TiBrI2 (Ama2)

The starting structure is a calculated one from the Open Quantum Materials Database.

The geometry is from r2SCAN+D3(BJ) (our DFT code, 500 eV cutoff) under symmetry constraints. Single-point runs followed with PBEsol+SOC (VASP) and vdW-DF-cx (VASP). Values from rVV10 (our DFT code) follow a separate relaxation.

Computing times, on virtual CPUs of a shared AMD EPYC server
Method | k-points | One run
r2SCAN+D3(BJ) (our DFT code) | 6×6×6 | 2.5 min on 2 CPUs
r2SCAN+D3(BJ) (GPAW) | 6×6×6 | not given
rVV10 (our DFT code) | 6×6×6 | 1.7 min on 2 CPUs
PBEsol+SOC (VASP) | 6×6×6 | not given
vdW-DF-cx (VASP) | 6×6×6 | not given
r2SCAN (VASP) | 6×6×6 | not given
HSE06+D3(BJ) (our DFT code) | 5×5×5 | 2 min on 8 CPUs
M06-SX (VASP) | 3×3×3 | not given
PBEsol+DMFT (w2dynamics) | 6×6×6 | not given
One run is the wall time to compute the 8-atom cell from scratch, at fixed geometry with those k-points, plus any analysis of its bands, orbitals and charges, which differs between methods. DMFT's k-points and times are for primitive cells, which can have fewer atoms, and one run covers its bands and all the iterations of its loop.

r2SCAN+D3(BJ) tends to overstate a metal's moments. r2SCAN+D3(BJ) often misses the gap of magnetic compounds like this one. The formation energy's elemental references include the Br2 molecule and the I2 molecule. The density of states is a broadened average over interpolated bands, and can be 20% or more from the value at the Fermi level itself. The spins were started parallel, and another order may lie lower. The k-mesh alone can make changes of about 3% in the density of states, so its trend here is hardly resolved. A review of the runs doubts the spin moment per atom and density of states from rVV10 (our DFT code), PBEsol+SOC (VASP) and vdW-DF-cx (VASP), as the k-mesh, or the interpolation on it, may be too coarse.

Orthorhombic, Ama2 (No. 40), with a = 6.507 Å, b = 7.032 Å, c = 12.007 Å
Ti 4a (0, 0, 0.0031)
Br 4b (3/4, 0.137, 0.1504)
I 4b (1/4, 0.344, 0.3390), 4b (1/4, 0.322, 0.0036)

Method | Formation energy (eV/atom) | Spin moment per atom (μB) | Volume per atom (Å³) | Density of states at E_F (states/eV per atom)
r2SCAN+D3(BJ) | −1.334 | 0.25 | 34.34 | 0.59
rVV10 | n/a | 0.04 | n/a | 0.96
PBEsol+SOC | n/a | 0.12 | n/a | 1.17
vdW-DF-cx | n/a | 0.12 | n/a | 1.18

It has no band gap in r2SCAN+D3(BJ), and the states at the Fermi level are mainly Ti d. OFR2 in the program VASP has no result, as it failed a test of convergence. Dynamical mean-field theory (PBEsol+DMFT in w2dynamics; U = 4.6 eV and J = 0.57 eV on Ti d; a static U of 3 eV on Br p and 3 eV on I p) describes the paramagnet at 600 K. Such results depend on U and J, and some true Mott insulators stay metals. The paramagnet is a metal whose quasiparticles are damped, so its mass enhancement is rough. It has a mass enhancement of 2.1 and unscreened d moments of up to 0.8 μB.

At 0 K, rVV10 finds it unstable, with imaginary vibration at the zone centre (down to 69i cm⁻¹).